Relaxed structures: CoNiSi4

In CoNiSi4, one Si atom in 32 (next to 4 Co) was replaced by As or In. All runs used one cell of 48 atoms, in which the atoms and the lattice relaxed.

CoNiSi4 (P4/nmm), relaxed in LDA (VASP):
{"group": "P4/nmm", "origin": 2, "cell": {"a": 3.755, "c": 10.605}, "sites": [["Co", "2c", 0.25, 0.25, 0.1268], ["Ni", "2c", 0.25, 0.25, 0.6237], ["Si", "2a", 0.25, 0.75, 0], ["Si", "2b", 0.25, 0.75, 0.5], ["Si", "4f", 0.25, 0.75, 0.246]]}

As substituting for Si (next to 4 Co) in CoNiSi4 (P4/nmm), 1 in 32, relaxed in LDA (VASP):
{"group": "I-4m2", "cell": {"a": 7.53, "c": 21.253}, "sites": [["As", "2c", 0, 0.5, 0.25], ["Co", "8i", 0, 0.2493, 0.3137], ["Co", "8i", 0, 0.2499, 0.8139], ["Ni", "8i", 0, 0.2492, 0.562], ["Ni", "8i", 0, 0.2497, 0.0612], ["Si", "2a", 0, 0, 0], ["Si", "2b", 0, 0, 0.5], ["Si", "2d", 0, 0.5, 0.75], ["Si", "4e", 0, 0, 0.1265], ["Si", "4e", 0, 0, 0.2497], ["Si", "4e", 0, 0, 0.3729], ["Si", "4f", 0, 0.5, 0.1243], ["Si", "4f", 0, 0.5, 0.5008], ["Si", "4f", 0, 0.5, 0.6267], ["Si", "8g", 0.2496, 0.2496, 0.5], ["Si", "8h", 0.2449, 0.2551, 0.75], ["Si", "16j", 0.2497, 0.2501, 0.1267]]}

In substituting for Si (next to 4 Co) in CoNiSi4 (P4/nmm), 1 in 32, relaxed in LDA (VASP):
{"group": "I-4m2", "cell": {"a": 7.549, "c": 21.342}, "sites": [["Co", "8i", 0, 0.2371, 0.3181], ["Co", "8i", 0, 0.2505, 0.8136], ["In", "2c", 0, 0.5, 0.25], ["Ni", "8i", 0, 0.2469, 0.0623], ["Ni", "8i", 0, 0.2538, 0.5598], ["Si", "2a", 0, 0, 0], ["Si", "2b", 0, 0, 0.5], ["Si", "2d", 0, 0.5, 0.75], ["Si", "4e", 0, 0, 0.1279], ["Si", "4e", 0, 0, 0.2506], ["Si", "4e", 0, 0, 0.3776], ["Si", "4f", 0, 0.5, 0.0019], ["Si", "4f", 0, 0.5, 0.1241], ["Si", "4f", 0, 0.5, 0.6266], ["Si", "8g", 0.248, 0.248, 0], ["Si", "8h", 0.2457, 0.2543, 0.75], ["Si", "16j", 0.2479, 0.252, 0.626]]}
